Relaxed structures: Sr2RhGa6

The outermost plane of Ga on both faces of a (10-10) film of Sr2RhGa6 was replaced by Al, In or Sn. The film has 18 atoms in its cell. They relaxed, at the in-plane lattice that an earlier step gave it.

A (10-10) film of Sr2RhGa6, about 10 Å thick (on the ordered crystal's own axes), relaxed in PBEsol (GPAW):
18
Lattice="5.7708 0 0 0 5.9962 0 0 0 21.7089" pbc="T T F"
Sr 1.024 0 6.333
Ga 1.966 2.998 6.696
Ga 4 1.446 7.223
Ga 4 4.55 7.223
Rh 5.752 2.998 8.235
Ga 1.843 1.39 9.044
Ga 1.843 4.606 9.044
Ga 3.786 2.998 9.828
Sr 4.806 0 10.023
Sr 0.964 2.998 11.686
Ga 1.985 0 11.881
Ga 3.928 1.608 12.665
Ga 3.928 4.389 12.665
Rh 0.019 0 13.474
Ga 1.771 1.552 14.486
Ga 1.771 4.444 14.486
Ga 3.804 0 15.013
Sr 4.747 2.998 15.376

A (10-10) film of Sr2RhGa6, about 10 Å thick (on the ordered crystal's own axes), with Al for the outermost Ga, relaxed in PBEsol (GPAW):
18
Lattice="5.7708 0 0 0 5.9962 0 0 0 22.0428" pbc="T T F"
Sr 1.024 0 6.457
Al 1.993 2.998 6.937
Ga 4.028 1.42 7.363
Ga 4.028 4.576 7.363
Rh 5.769 2.998 8.381
Ga 1.84 1.368 9.194
Ga 1.84 4.628 9.194
Ga 3.776 2.998 9.959
Sr 4.794 0 10.201
Sr 0.977 2.998 11.842
Ga 1.995 0 12.084
Ga 3.931 1.63 12.849
Ga 3.931 4.366 12.849
Rh 0.002 0 13.662
Ga 1.743 1.578 14.68
Ga 1.743 4.418 14.68
Al 3.778 0 15.105
Sr 4.747 2.998 15.585

A (10-10) film of Sr2RhGa6, about 10 Å thick (on the ordered crystal's own axes), with In for the outermost Ga, relaxed in PBEsol (GPAW):
18
Lattice="5.7708 0 0 0 5.9962 0 0 0 22.0428" pbc="T T F"
Sr 0.951 0 6.418
In 2.025 2.998 6.573
Ga 4.033 1.382 7.465
Ga 4.033 4.615 7.465
Rh 5.742 2.998 8.454
Ga 1.827 1.378 9.156
Ga 1.827 4.618 9.156
Ga 3.769 2.998 9.979
Sr 4.818 0 10.255
Sr 0.953 2.998 11.788
Ga 2.002 0 12.063
Ga 3.944 1.62 12.887
Ga 3.944 4.376 12.887
Rh 0.028 0 13.589
Ga 1.738 1.617 14.578
Ga 1.738 4.38 14.578
In 3.746 0 15.47
Sr 4.819 2.998 15.624

A (10-10) film of Sr2RhGa6, about 10 Å thick (on the ordered crystal's own axes), with Sn for the outermost Ga, relaxed in PBEsol (GPAW):
18
Lattice="5.7708 0 0 0 5.9962 0 0 0 22.0428" pbc="T T F"
Sr 0.923 0 6.473
Sn 1.948 2.998 6.48
Ga 3.996 1.471 7.515
Ga 3.996 4.525 7.515
Rh 0.031 2.998 8.499
Ga 1.849 1.387 9.221
Ga 1.849 4.609 9.221
Ga 3.839 2.998 10.074
Sr 4.818 0 10.201
Sr 0.953 2.998 11.842
Ga 1.931 0 11.968
Ga 3.921 1.611 12.821
Ga 3.921 4.385 12.821
Rh 5.74 0 13.543
Ga 1.775 1.527 14.527
Ga 1.775 4.469 14.527
Sn 3.823 0 15.563
Sr 4.848 2.998 15.57
